Sn2ZnSSe2 (P3m1)

Sn2ZnSSe2 was derived from Cd2ZnSSe2 (P3m1; itself made from CdSe by substitution) by replacing Cd by Sn.

We optimised the atoms and lattice with plane-wave r2SCAN in our DFT code, keeping the symmetry. We then ran the hybrid HSE06 (VASP) on the result. For comparison we relaxed it with PBEsol (our DFT code) and r2SCAN+rVV10+SOC (our DFT code).

Computing times, on virtual CPUs of a shared Intel Xeon server
Method | k-points | One run
r2SCAN (our DFT code) | 7×7×1 | 1.8 min on 1 CPU
PBEsol (our DFT code) | 7×7×1 | 53 s on 1 CPU
r2SCAN+rVV10+SOC (our DFT code) | 7×7×1 | 84 s on 4 CPUs
TM (VASP) | 7×7×1 | not given
M06-SX (VASP) | 4×4×1 | not given
HSE06 (VASP) | 4×4×1 | not given
One run is the wall time to compute the 12-atom cell from scratch, at fixed geometry with those k-points, plus any analysis of its bands, orbitals and charges, which differs between methods.

The cell's proportions changed by 43% as it relaxed. A machine-learned potential finds that this structure, once disturbed, distorts and gains at least 48 meV per atom. The formation energy's elemental references include the S8 molecule.

Property | r2SCAN | HSE06 | PBEsol | r2SCAN+rVV10+SOC
Band gap (eV) | 0.15 | 0.64 | 0.00 | 0.00
Formation energy (eV/atom) | −0.470 | n/a | −0.378 | −0.456
Volume per atom (Å³) | 31.69 | n/a | 29.54 | 30.21
Highest TO phonon at Γ (cm⁻¹) | 324 | n/a | 317 | n/a

At 0 K, r2SCAN finds a vibration that is very soft or unstable.

The crystal is trigonal (P3m1). Its primitive cell in extended XYZ format, in Å:
12
Lattice="3.9003 0 0 -1.9502 3.3778 0 0 0 28.8648" pbc="T T T"
S 1.95 1.126 18.414
S 0 2.252 12.936
Zn 0 2.252 10.319
Zn 0 2.252 18.765
Se 1.95 1.126 9.651
Se 0 2.252 3.998
Se 1.95 1.126 27.255
Se 0 2.252 21.658
Sn 1.95 1.126 5.55
Sn 1.95 1.126 14.332
Sn 1.95 1.126 23.204
Sn 0 2.252 28.805